Relaxed structures: Y2Sc2AlIn3N8

A uniaxial stress strained Y2Sc2AlIn3N8 along [001]. Positive strain is tensile. Indices refer to the conventional cell of the ordered crystal (P2). The atoms and the rest of the lattice relaxed, so that the only stress is the imposed one.

Y2Sc2AlIn3N8 (P2), -1.5% uniaxial strain along [001], relaxed in PBE:
{"group": "P2", "cell": {"a": 5.597, "b": 6.673, "c": 5.657, "beta": 108.15}, "sites": [["Al", "1c", 0.5, 0.2419, 0], ["In", "1a", 0, 0.4864, 0], ["In", "1b", 0, 0.7527, 0.5], ["In", "1c", 0.5, 0.7514, 0], ["N", "2e", 0.2504, 0.7566, 0.2643], ["N", "2e", 0.2576, 0.4827, 0.7706], ["N", "2e", 0.2604, 0.2404, 0.2562], ["N", "2e", 0.2684, 0.0274, 0.7555], ["Sc", "1b", 0, 0.2452, 0.5], ["Sc", "1d", 0.5, 0.0095, 0.5], ["Y", "1a", 0, 0.9998, 0], ["Y", "1d", 0.5, 0.4988, 0.5]]}

Y2Sc2AlIn3N8 (P2), -0.75% uniaxial strain along [001], relaxed in PBE:
{"group": "P2", "cell": {"a": 5.639, "b": 6.655, "c": 5.659, "beta": 108.42}, "sites": [["Al", "1c", 0.5, 0.242, 0], ["In", "1a", 0, 0.4872, 0], ["In", "1b", 0, 0.7526, 0.5], ["In", "1c", 0.5, 0.7519, 0], ["N", "2e", 0.2494, 0.7563, 0.2646], ["N", "2e", 0.2583, 0.4823, 0.7711], ["N", "2e", 0.2594, 0.2404, 0.2575], ["N", "2e", 0.2692, 0.0269, 0.7564], ["Sc", "1b", 0, 0.2459, 0.5], ["Sc", "1d", 0.5, 0.0099, 0.5], ["Y", "1a", 0, 0.9999, 0], ["Y", "1d", 0.5, 0.4989, 0.5]]}

Y2Sc2AlIn3N8 (P2), +0.75% uniaxial strain along [001], relaxed in PBE:
{"group": "P2", "cell": {"a": 5.667, "b": 6.623, "c": 5.724, "beta": 109.01}, "sites": [["Al", "1b", 0, 0.7578, 0.5], ["In", "1a", 0, 0.5115, 0], ["In", "1b", 0, 0.2473, 0.5], ["In", "1c", 0.5, 0.2475, 0], ["N", "2e", 0.228, 0.5185, 0.7402], ["N", "2e", 0.2416, 0.974, 0.7292], ["N", "2e", 0.2604, 0.7597, 0.2571], ["N", "2e", 0.2654, 0.2443, 0.2474], ["Sc", "1c", 0.5, 0.7528, 0], ["Sc", "1d", 0.5, 0.9894, 0.5], ["Y", "1a", 0, 0.9999, 0], ["Y", "1d", 0.5, 0.5009, 0.5]]}

Y2Sc2AlIn3N8 (P2), +1.5% uniaxial strain along [001], relaxed in PBE:
{"group": "P2", "cell": {"a": 5.673, "b": 6.607, "c": 5.767, "beta": 109.34}, "sites": [["Al", "1b", 0, 0.7575, 0.5], ["In", "1a", 0, 0.5109, 0], ["In", "1b", 0, 0.2471, 0.5], ["In", "1c", 0.5, 0.2473, 0], ["N", "2e", 0.2273, 0.5189, 0.7393], ["N", "2e", 0.2406, 0.9744, 0.7284], ["N", "2e", 0.2619, 0.7597, 0.2558], ["N", "2e", 0.2659, 0.2446, 0.2463], ["Sc", "1c", 0.5, 0.7521, 0], ["Sc", "1d", 0.5, 0.9891, 0.5], ["Y", "1a", 0, 0.9998, 0], ["Y", "1d", 0.5, 0.5008, 0.5]]}

Y2Sc2AlIn3N8 (P2), +1.5% uniaxial strain along [001], other dimensions held, relaxed in PBE:
{"group": "P2", "cell": {"a": 5.671, "b": 6.639, "c": 5.767, "beta": 108.96}, "sites": [["Al", "1b", 0, 0.7588, 0.5], ["In", "1a", 0, 0.5116, 0], ["In", "1b", 0, 0.2471, 0.5], ["In", "1c", 0.5, 0.2486, 0], ["N", "2e", 0.2277, 0.5182, 0.7402], ["N", "2e", 0.2407, 0.9735, 0.7285], ["N", "2e", 0.2613, 0.7597, 0.2565], ["N", "2e", 0.2658, 0.2443, 0.2469], ["Sc", "1c", 0.5, 0.7528, 0], ["Sc", "1d", 0.5, 0.9887, 0.5], ["Y", "1a", 0, 0.0001, 0], ["Y", "1d", 0.5, 0.5009, 0.5]]}
